Relaxed structures: InGaAlN3

In InGaAlN3, one Al atom in 4 was replaced by B, Ge or Cd. All runs used one cell of 24 atoms, in which the atoms and the lattice relaxed.

B substituting for Al in InGaAlN3 (P3m1), 1 in 4, relaxed in PBE (VASP):
{"group": "P3m1", "cell": {"a": 6.505, "c": 8.052}, "sites": [["Al", "3d", 0.5022, 0.0045, 0.6552], ["B", "1a", 0, 0, 0.6467], ["Ga", "1b", "1/3", "2/3", 0.3375], ["Ga", "3d", 0.3295, 0.1647, 0.3507], ["In", "1c", "2/3", "1/3", 0.0058], ["In", "3d", 0.1636, 0.3272, 0.9874], ["N", "1a", 0, 0, 0.4536], ["N", "1b", "1/3", "2/3", 0.0958], ["N", "1c", "2/3", "1/3", 0.7299], ["N", "3d", 0.0017, 0.5008, 0.4229], ["N", "3d", 0.1516, 0.3032, 0.7153], ["N", "3d", 0.3271, 0.1635, 0.1121]]}

Ge substituting for Al in InGaAlN3 (P3m1), 1 in 4, relaxed in PBE (VASP):
{"group": "P3m1", "cell": {"a": 6.629, "c": 8.188}, "sites": [["Al", "3d", 0.5012, 0.0024, 0.654], ["Ga", "1b", "1/3", "2/3", 0.3443], ["Ga", "3d", 0.338, 0.169, 0.3424], ["Ge", "1a", 0, 0, 0.6586], ["In", "1c", "2/3", "1/3", 0.9955], ["In", "3d", 0.1669, 0.3337, 0.9984], ["N", "1a", 0, 0, 0.4242], ["N", "1b", "1/3", "2/3", 0.1077], ["N", "1c", "2/3", "1/3", 0.7231], ["N", "3d", 0.1692, 0.3385, 0.7242], ["N", "3d", 0.3336, 0.1668, 0.1066], ["N", "3d", 0.5003, 0.0007, 0.4234]]}

Cd substituting for Al in InGaAlN3 (P3m1), 1 in 4, spin-polarized, relaxed in PBE (VASP):
{"group": "P3m1", "cell": {"a": 6.671, "c": 8.217}, "sites": [["Al", "3d", 0.0028, 0.5014, 0.6581], ["Cd", "1a", 0, 0, 0.6603], ["Ga", "1b", "1/3", "2/3", 0.3501], ["Ga", "3d", 0.3365, 0.1682, 0.34], ["In", "1c", "2/3", "1/3", 0.9874], ["In", "3d", 0.1688, 0.3376, 0.9987], ["N", "1a", 0, 0, 0.3891], ["N", "1b", "1/3", "2/3", 0.1151], ["N", "1c", "2/3", "1/3", 0.7217], ["N", "3d", 0.1856, 0.3711, 0.7365], ["N", "3d", 0.3377, 0.1689, 0.101], ["N", "3d", 0.5007, 0.0014, 0.4244]]}
